Relaxed structures: Mg14HfSn

In Mg14HfSn, every Hf atom was replaced by Ti or Zr. Each began in the structure of Mg14HfSn, and the atoms and the lattice relaxed within its symmetry.

Mg14ZrSn (Amm2), relaxed in PBE (VASP):
{"group": "Amm2", "cell": {"a": 10.383, "b": 6.236, "c": 11.197}, "sites": [["Mg", "2a", 0, 0, 0.3314], ["Mg", "2a", 0, 0, 0.8314], ["Mg", "4c", 0.249, 0, 0.6678], ["Mg", "4c", 0.2496, 0, 0.1706], ["Mg", "4d", 0, 0.2499, 0.5814], ["Mg", "4e", 0.5, 0.2482, 0.0815], ["Mg", "8f", 0.2492, 0.2454, 0.4179], ["Sn", "2b", 0.5, 0, 0.8322], ["Zr", "2b", 0.5, 0, 0.3309]]}
